Relaxed structures: Cd2SnGeO6

In Cd2SnGeO6, every Cd atom was replaced by Mg, Cu or Zn. Each began in the structure of Cd2SnGeO6, and the atoms and the lattice relaxed within its symmetry.

Cu2SnGeO6 (R3), held on the lattice of Cd2SnGeO6, spin-polarized, relaxed in PBE (VASP):
{"group": "R3", "cell": {"a": 5.388, "c": 15.191}, "sites": [["Cu", "3a", 0, 0, 0.3528], ["Cu", "3a", 0, 0, 0.5308], ["Ge", "3a", 0, 0, 0.1701], ["O", "9b", 0.0043, 0.6572, 0.7805], ["O", "9b", 0.044, 0.3711, 0.9176], ["Sn", "3a", 0, 0, 0.8519]]}
